Relaxed structures: AgLiCl2

A uniaxial stress strained AgLiCl2 along [0001]. Positive strain is tensile. Indices refer to the conventional cell of the ordered crystal (R-3m). The atoms and the rest of the lattice relaxed, so that the only stress is the imposed one.

AgLiCl2 (R-3m), -1% uniaxial strain along [0001], relaxed in PBEsol (GPAW):
{"group": "R-3m", "cell": {"a": 3.741, "c": 18.29}, "sites": [["Ag", "3b", 0, 0, 0.5], ["Cl", "6c", 0, 0, 0.2567], ["Li", "3a", 0, 0, 0]]}

AgLiCl2 (R-3m), -0.5% uniaxial strain along [0001], relaxed in PBEsol (GPAW):
{"group": "R-3m", "cell": {"a": 3.733, "c": 18.383}, "sites": [["Ag", "3b", 0, 0, 0.5], ["Cl", "6c", 0, 0, 0.2567], ["Li", "3a", 0, 0, 0]]}

AgLiCl2 (R-3m), +0.5% uniaxial strain along [0001], relaxed in PBEsol (GPAW):
{"group": "R-3m", "cell": {"a": 3.717, "c": 18.567}, "sites": [["Ag", "3b", 0, 0, 0.5], ["Cl", "6c", 0, 0, 0.2568], ["Li", "3a", 0, 0, 0]]}

AgLiCl2 (R-3m), +1% uniaxial strain along [0001], relaxed in PBEsol (GPAW):
{"group": "R-3m", "cell": {"a": 3.709, "c": 18.66}, "sites": [["Ag", "3b", 0, 0, 0.5], ["Cl", "6c", 0, 0, 0.2568], ["Li", "3a", 0, 0, 0]]}

AgLiCl2 (R-3m), +1% uniaxial strain along [0001], other dimensions held, relaxed in PBEsol (GPAW):
{"group": "R-3m", "cell": {"a": 3.725, "c": 18.66}, "sites": [["Ag", "3b", 0, 0, 0.5], ["Cl", "6c", 0, 0, 0.2566], ["Li", "3a", 0, 0, 0]]}
